Relaxed structures: MnIr2Al4

In MnIr2Al4, every Al atom was replaced by Ga, In or Sn. Each began in the structure of MnIr2Al4, and the atoms and the lattice relaxed within its symmetry.

MnIr2Al4 (R-3m), spin-polarized, relaxed in PBEsol (our DFT code):
{"group": "R-3m", "cell": {"a": 4.212, "c": 20.066}, "sites": [["Al", "6c", 0, 0, 0.1312], ["Al", "6c", 0, 0, 0.3876], ["Ir", "6c", 0, 0, 0.2566], ["Mn", "3a", 0, 0, 0]]}

MnIr2Al4 (R-3m), spin-polarized, relaxed in vdW-DF-cx (VASP):
{"group": "R-3m", "cell": {"a": 4.223, "c": 20.12}, "sites": [["Al", "6c", 0, 0, 0.1313], ["Al", "6c", 0, 0, 0.3877], ["Ir", "6c", 0, 0, 0.2565], ["Mn", "3a", 0, 0, 0]]}

MnIr2Al4 (R-3m), spin-polarized, relaxed in BEEF-vdW (VASP):
{"group": "R-3m", "cell": {"a": 4.255, "c": 20.284}, "sites": [["Al", "6c", 0, 0, 0.1315], ["Al", "6c", 0, 0, 0.3883], ["Ir", "6c", 0, 0, 0.2563], ["Mn", "3a", 0, 0, 0]]}

MnIr2Al4 (R-3m), spin-polarized, relaxed in HSE06 (our DFT code):
{"group": "R-3m", "cell": {"a": 4.244, "c": 20.185}, "sites": [["Al", "6c", 0, 0, 0.1326], ["Al", "6c", 0, 0, 0.3915], ["Ir", "6c", 0, 0, 0.2566], ["Mn", "3a", 0, 0, 0]]}

MnIr2Al4 (R-3m), spin-polarized, relaxed in HSE12s (our DFT code):
{"group": "R-3m", "cell": {"a": 4.249, "c": 20.215}, "sites": [["Al", "6c", 0, 0, 0.133], ["Al", "6c", 0, 0, 0.3928], ["Ir", "6c", 0, 0, 0.2562], ["Mn", "3a", 0, 0, 0]]}

MnIr2Ga4 (R-3m), spin-polarized, relaxed in BEEF-vdW (VASP):
{"group": "R-3m", "cell": {"a": 4.299, "c": 20.58}, "sites": [["Ga", "6c", 0, 0, 0.1321], ["Ga", "6c", 0, 0, 0.3868], ["Ir", "6c", 0, 0, 0.257], ["Mn", "3a", 0, 0, 0]]}

MnIr2Ga4 (R-3m), spin-polarized, relaxed in r2SCAN (our DFT code):
{"group": "R-3m", "cell": {"a": 4.248, "c": 20.344}, "sites": [["Ga", "6c", 0, 0, 0.1324], ["Ga", "6c", 0, 0, 0.388], ["Ir", "6c", 0, 0, 0.2569], ["Mn", "3a", 0, 0, 0]]}

MnIr2Ga4 (R-3m), spin-polarized, relaxed in HSE12s (our DFT code):
{"group": "R-3m", "cell": {"a": 4.278, "c": 20.366}, "sites": [["Ga", "6c", 0, 0, 0.1331], ["Ga", "6c", 0, 0, 0.3913], ["Ir", "6c", 0, 0, 0.2568], ["Mn", "3a", 0, 0, 0]]}

MnIr2In4 (R-3m), spin-polarized, not the ground state, relaxed in BEEF-vdW (VASP):
{"group": "R-3m", "cell": {"a": 4.631, "c": 22.17}, "sites": [["In", "6c", 0, 0, 0.1309], ["In", "6c", 0, 0, 0.3845], ["Ir", "6c", 0, 0, 0.2571], ["Mn", "3a", 0, 0, 0]]}

MnIr2In4 (R-3m), spin-polarized, not the ground state, relaxed in r2SCAN (our DFT code):
{"group": "R-3m", "cell": {"a": 4.575, "c": 21.857}, "sites": [["In", "6c", 0, 0, 0.1312], ["In", "6c", 0, 0, 0.3853], ["Ir", "6c", 0, 0, 0.2572], ["Mn", "3a", 0, 0, 0]]}

MnIr2In4 (R-3m), spin-polarized, not the ground state, relaxed in HSE12s (our DFT code):
{"group": "R-3m", "cell": {"a": 4.593, "c": 21.877}, "sites": [["In", "6c", 0, 0, 0.1321], ["In", "6c", 0, 0, 0.3871], ["Ir", "6c", 0, 0, 0.2571], ["Mn", "3a", 0, 0, 0]]}

MnIr2Sn4 (R-3m), spin-polarized, not the ground state, relaxed in vdW-DF-cx (VASP):
{"group": "R-3m", "cell": {"a": 4.527, "c": 22.589}, "sites": [["Ir", "6c", 0, 0, 0.2498], ["Mn", "3a", 0, 0, 0], ["Sn", "6c", 0, 0, 0.1286], ["Sn", "6c", 0, 0, 0.3787]]}

MnIr2Sn4 (R-3m), spin-polarized, not the ground state, relaxed in BEEF-vdW (VASP):
{"group": "R-3m", "cell": {"a": 4.533, "c": 23.968}, "sites": [["Ir", "6c", 0, 0, 0.2476], ["Mn", "3a", 0, 0, 0], ["Sn", "6c", 0, 0, 0.1304], ["Sn", "6c", 0, 0, 0.3799]]}

MnIr2Sn4 (R-3m), spin-polarized, not the ground state, relaxed in r2SCAN (our DFT code) (doubtful: it relaxed to a cell whose proportions differ from the given one's by over 8%):
{"group": "R-3m", "cell": {"a": 4.441, "c": 24.373}, "sites": [["Ir", "6c", 0, 0, 0.245], ["Mn", "3a", 0, 0, 0], ["Sn", "6c", 0, 0, 0.1315], ["Sn", "6c", 0, 0, 0.3837]]}

MnIr2Sn4 (R-3m), spin-polarized, not the ground state, relaxed in HSE06 (our DFT code) (doubtful: it relaxed to a cell whose proportions differ from the given one's by over 8%):
{"group": "R-3m", "cell": {"a": 4.446, "c": 24.34}, "sites": [["Ir", "6c", 0, 0, 0.2449], ["Mn", "3a", 0, 0, 0], ["Sn", "6c", 0, 0, 0.1318], ["Sn", "6c", 0, 0, 0.3858]]}

MnIr2Sn4 (R-3m), spin-polarized, not the ground state, relaxed in HSE12s (our DFT code) (doubtful: it relaxed to a cell whose proportions differ from the given one's by over 8%):
{"group": "R-3m", "cell": {"a": 4.445, "c": 24.576}, "sites": [["Ir", "6c", 0, 0, 0.2437], ["Mn", "3a", 0, 0, 0], ["Sn", "6c", 0, 0, 0.1323], ["Sn", "6c", 0, 0, 0.3883]]}

MnIr2Sn4 (R-3m), held on the lattice of MnIr2Al4, relaxed in PBEsol (our DFT code):
{"group": "R-3m", "cell": {"a": 4.212, "c": 20.066}, "sites": [["Ir", "6c", 0, 0, 0.2515], ["Mn", "3a", 0, 0, 0], ["Sn", "6c", 0, 0, 0.1271], ["Sn", "6c", 0, 0, 0.3793]]}

MnIr2Sn4 (R-3m), held on the lattice of MnIr2Al4, relaxed in BEEF-vdW (VASP):
{"group": "R-3m", "cell": {"a": 4.256, "c": 20.283}, "sites": [["Ir", "6c", 0, 0, 0.2515], ["Mn", "3a", 0, 0, 0], ["Sn", "6c", 0, 0, 0.1271], ["Sn", "6c", 0, 0, 0.3792]]}

MnIr2Sn4 (R-3m), held on the lattice of MnIr2Al4, relaxed in r2SCAN (our DFT code):
{"group": "R-3m", "cell": {"a": 4.231, "c": 20.203}, "sites": [["Ir", "6c", 0, 0, 0.2515], ["Mn", "3a", 0, 0, 0], ["Sn", "6c", 0, 0, 0.1271], ["Sn", "6c", 0, 0, 0.3789]]}

MnIr2Sn4 (R-3m), held on the lattice of MnIr2Al4, relaxed in HSE12s (our DFT code):
{"group": "R-3m", "cell": {"a": 4.249, "c": 20.215}, "sites": [["Ir", "6c", 0, 0, 0.2525], ["Mn", "3a", 0, 0, 0], ["Sn", "6c", 0, 0, 0.1273], ["Sn", "6c", 0, 0, 0.3798]]}
